Relaxed structures: Sr2GeS3

In Sr2GeS3, every Sr atom was replaced by Ca or Ba. Each began in the structure of Sr2GeS3, and the atoms and the lattice relaxed within its symmetry.

Sr2GeS3 (C2/c), unstable to distortion according to a learned potential, relaxed in r2SCAN (VASP):
{"group": "C2/c", "cell": {"a": 13.131, "b": 5.975, "c": 8.338, "beta": 108.51}, "sites": [["Ge", "4e", 0, 0.4716, 0.25], ["S", "4e", 0, 0.0749, 0.25], ["S", "8f", 0.1591, 0.4999, 0.0797], ["Sr", "8f", 0.1681, 0.0004, 0.084]]}

Sr2GeS3 (C2/c), unstable to distortion according to a learned potential, relaxed in LDA (our DFT code):
{"group": "C2/c", "cell": {"a": 12.824, "b": 5.825, "c": 8.118, "beta": 108.45}, "sites": [["Ge", "4e", 0, 0.4772, 0.75], ["S", "4e", 0, 0.0654, 0.75], ["S", "8f", 0.1577, 0.5, 0.5789], ["Sr", "8f", 0.1678, 0.0004, 0.5839]]}

Sr2GeS3 (C2/c), unstable to distortion according to a learned potential, relaxed in BLYP (SIESTA):
{"group": "C2/c", "cell": {"a": 13.443, "b": 6.113, "c": 8.553, "beta": 108.56}, "sites": [["Ge", "4e", 0, 0.4652, 0.75], ["S", "4e", 0, 0.06, 0.75], ["S", "8f", 0.1608, 0.4998, 0.0805], ["Sr", "8f", 0.1681, 0.0008, 0.584]]}

Ca2GeS3 (C2/c), relaxed in PBEsol (VASP):
{"group": "C2/c", "cell": {"a": 12.483, "b": 5.59, "c": 7.877, "beta": 108.4}, "sites": [["Ca", "8f", 0.1669, 0.0012, 0.5834], ["Ge", "4e", 0, 0.4811, 0.75], ["S", "4e", 0, 0.0407, 0.75], ["S", "8f", 0.1629, 0.4991, 0.0815]]}

Ca2GeS3 (C2/c), relaxed in LDA (our DFT code):
{"group": "C2/c", "cell": {"a": 12.337, "b": 5.516, "c": 7.779, "beta": 108.38}, "sites": [["Ca", "8f", 0.1668, 0.0011, 0.5834], ["Ge", "4e", 0, 0.483, 0.75], ["S", "4e", 0, 0.036, 0.75], ["S", "8f", 0.1633, 0.4991, 0.0817]]}

Ca2GeS3 (C2/c), relaxed in BLYP (SIESTA):
{"group": "C2/c", "cell": {"a": 12.918, "b": 5.794, "c": 8.172, "beta": 108.45}, "sites": [["Ca", "8f", 0.1672, 0.0015, 0.5835], ["Ge", "4e", 0, 0.4732, 0.75], ["S", "4e", 0, 0.039, 0.75], ["S", "8f", 0.1665, 0.499, 0.0833]]}

Ba2GeS3 (C2/c), unstable to distortion according to a learned potential, relaxed in PBEsol (VASP):
{"group": "C2/c", "cell": {"a": 13.427, "b": 6.235, "c": 8.553, "beta": 108.52}, "sites": [["Ba", "8f", 0.1688, 0.0019, 0.5846], ["Ge", "4e", 0, 0.4733, 0.25], ["S", "4e", 0, 0.0955, 0.25], ["S", "8f", 0.1526, 0.4973, 0.0762]]}

Ba2GeS3 (C2/c), unstable to distortion according to a learned potential, relaxed in LDA (our DFT code):
{"group": "C2/c", "cell": {"a": 13.304, "b": 6.175, "c": 8.458, "beta": 108.48}, "sites": [["Ba", "8f", 0.1687, 0.0021, 0.5846], ["Ge", "4e", 0, 0.4758, 0.25], ["S", "4e", 0, 0.0958, 0.25], ["S", "8f", 0.1521, 0.4971, 0.076]]}

Ba2GeS3 (C2/c), unstable to distortion according to a learned potential, relaxed in BLYP (SIESTA):
{"group": "C2/c", "cell": {"a": 13.969, "b": 6.465, "c": 8.969, "beta": 108.71}, "sites": [["Ba", "8f", 0.1694, 0.0003, 0.5847], ["Ge", "4e", 0, 0.4594, 0.25], ["S", "4e", 0, 0.082, 0.25], ["S", "8f", 0.1559, 0.4987, 0.0781]]}

Ba2GeS3 (C2/c), held on the lattice of Sr2GeS3, relaxed in r2SCAN (VASP):
{"group": "C2/c", "cell": {"a": 13.132, "b": 5.975, "c": 8.339, "beta": 108.51}, "sites": [["Ba", "8f", 0.1682, 0.0062, 0.5856], ["Ge", "4e", 0, 0.496, 0.25], ["S", "4e", 0, 0.1078, 0.25], ["S", "8f", 0.15, 0.4936, 0.0737]]}

Ba2GeS3 (C2/c), held on the lattice of Sr2GeS3, relaxed in PBEsol (VASP):
{"group": "C2/c", "cell": {"a": 12.965, "b": 5.899, "c": 8.217, "beta": 108.48}, "sites": [["Ba", "8f", 0.1687, 0.0076, 0.086], ["Ge", "4e", 0, 0.4985, 0.75], ["S", "4e", 0, 0.1015, 0.75], ["S", "8f", 0.1487, 0.4921, 0.573]]}

Ba2GeS3 (C2/c), held on the lattice of Sr2GeS3, relaxed in LDA (our DFT code):
{"group": "C2/c", "cell": {"a": 12.826, "b": 5.826, "c": 8.119, "beta": 108.45}, "sites": [["Ba", "8f", 0.1688, 0.0104, 0.0869], ["Ge", "4e", 0, 0.4967, 0.25], ["S", "4e", 0, 0.1037, 0.75], ["S", "8f", 0.1481, 0.4895, 0.5719]]}

Ba2GeS3 (C2/c), held on the lattice of Sr2GeS3, relaxed in BLYP (SIESTA):
{"group": "C2/c", "cell": {"a": 13.443, "b": 6.113, "c": 8.553, "beta": 108.55}, "sites": [["Ba", "8f", 0.1691, 0.002, 0.0848], ["Ge", "4e", 0, 0.48, 0.75], ["S", "4e", 0, 0.0794, 0.75], ["S", "8f", 0.151, 0.4975, 0.5753]]}
